Computed properties of Cd4Ga6O12S (I-43m)

Cd4Ga6O12S was derived from Sr4Al6O12S (I-43m) by replacing Al by Ga, then replacing Sr by Cd.

Method
VASP relaxed the cell in r2SCAN, with PBE PAW potentials (O, S, Ga_d, Cd), a 520 eV cutoff, Gaussian smearing of 0.02 eV. That geometry also served for the hybrid HSE06 (VASP). A copy was also relaxed with PBEsol (VASP).

Computing times, on virtual CPUs of a shared Intel Xeon server
Method | k-points | One run
r2SCAN (VASP) | 3×3×3 | 6 min on 2 CPUs
PBEsol (VASP) | 3×3×3 | 5.1 min on 1 CPU
DD-r2SCANH (VASP) | 2×2×2 | 7 min on 16 CPUs
HSE06 (VASP) | 2×2×2 | 6.8 min on 16 CPUs
One run is the wall time to compute the 23-atom cell from scratch, at fixed geometry with those k-points, plus any analysis of its bands, orbitals and charges, which differs between methods. One run of DD-r2SCANH (VASP) leaves out the run for its permittivity.

The formation energy's elemental references include the S8 molecule. Optical values are for the mean permittivity over polarisations, from direct transitions, broadened by 0.1 eV or more, and lack excitons, local fields and phonons. They have a k-mesh of their own, which can leave them a few per cent off. For HSE06 they come from the transitions of r2SCAN, all moved by the difference between the direct gaps, which can jump by a few tenths of an eV where that gap changes its k-point or its bands. The onset of absorption is not the band gap. In tests on known crystals, it was typically 23% too low in PBEsol and 8% too low in r2SCAN, but 9% too high with the hybrid HSE06. They have a k-mesh of their own (4×4×4), which can leave them a few per cent off. In tests on transparent crystals, the index at 589 nm was typically 11% too high in PBEsol and 6% too high in r2SCAN, and 3 or 4% off with the hybrid HSE06.

Structure
The crystal is cubic, I-43m (No. 217), with a = 9.070 Å. Its sites are O 24g (0.098, 0.361, 0.361); Ga 12d (0, 1/4, 1/2); S 2a (0, 0, 0); Cd 8c (0.339, 0.339, 0.339). Cd has 3 O at 2.20 and 1 S at 2.54 Å; Ga has 4 O at 1.84 Å.

Properties
Band gap (eV): r2SCAN gives 2.48, HSE06 gives 3.53, PBEsol gives 1.95
Formation energy (eV/atom): r2SCAN gives −1.770, PBEsol gives −1.617
Volume per atom (Å³): r2SCAN gives 16.22, PBEsol gives 16.07
Onset of strong absorption (10 per μm), in eV: HSE06 gives 3.83
Reflectance at 589 nm (%): r2SCAN gives 10.5, HSE06 gives 8.4, PBEsol gives 15.2
Refractive index at 589 nm: r2SCAN gives 1.96, HSE06 gives 1.82, PBEsol gives 2.27

In r2SCAN the gap is direct; the valence edge is mainly O p; the conduction edge is mainly Cd s, O s and Ga s. The hybrid DD-r2SCANH in the program VASP disagrees on the band gap, giving 4.58 eV.

Stability
At 0 K, the machine-learned potential SevenNet-l3i5+D3(BJ) finds no imaginary vibration at the zone centre.